Cubic PbLaNi2S6 from first principles

PbLaNi2S6 was modelled from CaLaCo2O6 (Fm-3m) by replacing Co by Ni, then replacing O by S, then replacing Ca by Pb.

VASP relaxed the cell in PBEsol, with PBE PAW potentials (S, Ni, La, Pb_d), a 520 eV cutoff, Gaussian smearing of 0.1 eV. A copy was also relaxed with the machine-learned potential PET-OMat-S and r2SCAN (VASP).

Computing times, on virtual CPUs of a shared server
Method | k-points | One run
PBEsol (VASP) | 7×7×7 | 2.7 min on 1 CPU
r2SCAN (VASP) | 7×7×7 | 3 min on 8 CPUs
PET-OMat-S | n/a | under 1 s on 1 CPU
One run is the wall time to compute the 10-atom cell from scratch, at fixed geometry with those k-points, plus any analysis of its bands, orbitals and charges, which differs between methods.

A machine-learned potential finds that this structure, once disturbed, distorts and gains at least 107 meV per atom. The density of states is a broadened average over interpolated bands, and can be 20% or more from the value at the Fermi level itself. The properties listed below are for a state with no moment on Ni. The formation energy's elemental references include the S8 molecule.

The crystal is cubic (Fm-3m). Its primitive cell in extended XYZ format, in Å:
10
Lattice="0 4.4924 4.4924 4.4924 0 4.4924 4.4924 4.4924 0" pbc="T T T"
S 2.246 0 2.246
S 2.246 4.492 2.246
S 0 2.246 2.246
S 4.492 2.246 2.246
S 2.246 2.246 0
S 2.246 2.246 4.492
Pb 4.492 4.492 4.492
Ni 2.246 2.246 2.246
Ni 6.739 6.739 6.739
La 0 0 0

Property | PBEsol | PET-OMat-S | r2SCAN
Formation energy (eV/atom) | −0.616 | −0.549 | n/a
Volume per atom (Å³) | 18.13 | 18.98 | 18.90
Bulk modulus (GPa) | n/a | 86 | n/a
Density of states at E_F (states/eV per atom) | 0.66 | n/a | 0.58
Shear modulus (GPa) | n/a | 12 | n/a

It has no band gap in PBEsol, and the states at the Fermi level are mainly S p.

At 0 K, local-orbital PBE in the program CP2K finds it unstable, with imaginary vibration at the zone centre (down to 146i cm⁻¹).